Computed properties of Li2Be2CTe (P4mm)

The starting structure is that of LiBeAs (P4/nmm), with As replaced by equal parts of C and Te in one ordered arrangement.

How was it computed?
Quantum ESPRESSO relaxed the cell in PBE, with GBRV 1.5 ultrasoft PBE pseudopotentials, cutoffs of 40 Ry for the orbitals and 320 Ry for the density, and Gaussian smearing of 0.1 eV. A copy was also relaxed with the machine-learned potential PET-OMat-S.

Computing times, on virtual CPUs of a shared server
Method | k-points | One run
PBE (Quantum ESPRESSO) | 11×11×5 | 72 s on 1 CPU
r2SCAN+D3(BJ) (GPAW) | 11×11×5 | not given
PET-OMat-S | n/a | under 1 s on 1 CPU
One run is the wall time to compute the 6-atom cell from scratch, at fixed geometry with those k-points, plus any analysis of its bands, orbitals and charges, which differs between methods.

A machine-learned potential finds that this structure, once disturbed, distorts and gains at least 73 meV per atom. The density of states is a broadened average over interpolated bands, and can be 20% or more from the value at the Fermi level itself. The formation energy's elemental references include diamond-cubic C.

Where are the atoms?
data_Li2Be2CTe
_symmetry_space_group_name_H-M 'P4mm'
_symmetry_Int_Tables_number 99
_cell_length_a 3.375
_cell_length_b 3.375
_cell_length_c 6.913
_cell_angle_alpha 90
_cell_angle_beta 90
_cell_angle_gamma 90
loop_
_atom_site_label
_atom_site_fract_x
_atom_site_fract_y
_atom_site_fract_z
Li1 0.5 0.5 0.3445
Li2 0 0 0.5295
Be1 0 0.5 0.1023
C1 0 0 0.1845
Te1 0.5 0.5 0.7368

What does the calculation predict?
Property | Method and value
Formation energy (eV/atom) | PBE gives −0.085, PET-OMat-S gives −0.103
Volume per atom (Å³) | PBE gives 13.12, PET-OMat-S gives 12.80
Density of states at E_F (states/eV per atom) | PBE gives 0.17
Highest phonon at Γ (cm⁻¹) | PBE gives 850, PET-OMat-S gives 641

It has no band gap in PBE.

What is known of its stability?
At 0 K, PBE finds it unstable against strain.